Crystal record: AuAlS2 (P-3m1)

This crystal was derived from AuAlTe2 (P-3m1; itself made from NiTe by substitution) by replacing Te by S.

We optimised the atoms and lattice with plane-wave r2SCAN in VASP, keeping the symmetry. We then ran the hybrid HSE06 (VASP) on the result. For comparison we relaxed it with PBEsol (Quantum ESPRESSO) and the machine-learned potential MACE-MPA-0.

Computing times, on virtual CPUs of a shared Intel Xeon server
Method | k-points | One run
r2SCAN (VASP) | 12×12×6 | not given
PBEsol (Quantum ESPRESSO) | 12×12×6 | 1.7 min on 1 CPU
LAK (VASP) | 12×12×6 | not given
HSE06 (VASP) | 7×7×4 | not given
MACE-MPA-0 | n/a | under 1 s on 1 CPU
One run is the wall time to compute the 4-atom cell from scratch, at fixed geometry with those k-points, plus any analysis of its bands, orbitals and charges, which differs between methods.

A machine-learned potential finds that this structure, once disturbed, distorts and gains at least 356 meV per atom. The formation energy's elemental references include the S8 molecule.

The crystal is trigonal (P-3m1). Its primitive cell in extended XYZ format, in Å:
4
Lattice="3.4764 0 0 -1.7382 3.0106 0 0 0 6.7067" pbc="T T T"
Al 0 0 0
S 0 2.007 1.346
S 1.738 1.004 5.36
Au 0 0 3.353

Property | Method and value
Band gap (eV) | r2SCAN gives 0.62, HSE06 gives 1.39, PBEsol gives 0.00
Formation energy (eV/atom) | r2SCAN gives −0.490, PBEsol gives −0.420, MACE-MPA-0 gives −0.358
Volume per atom (Å³) | r2SCAN gives 17.55, PBEsol gives 16.99, MACE-MPA-0 gives 17.55
Harmonic-mean electron mass (m_e) | r2SCAN gives 0.327
Highest TO phonon at Γ (cm⁻¹) | r2SCAN gives 398, PBEsol gives 382, MACE-MPA-0 gives 347

In r2SCAN the gap is indirect; the valence edge is mainly Au d and S p; the conduction edge is mainly Au s. LAK in the program VASP disagrees on the harmonic-mean electron mass, giving 0.165 m_e.

At 0 K, r2SCAN finds it unstable, with imaginary vibration at the zone centre (down to 92i cm⁻¹).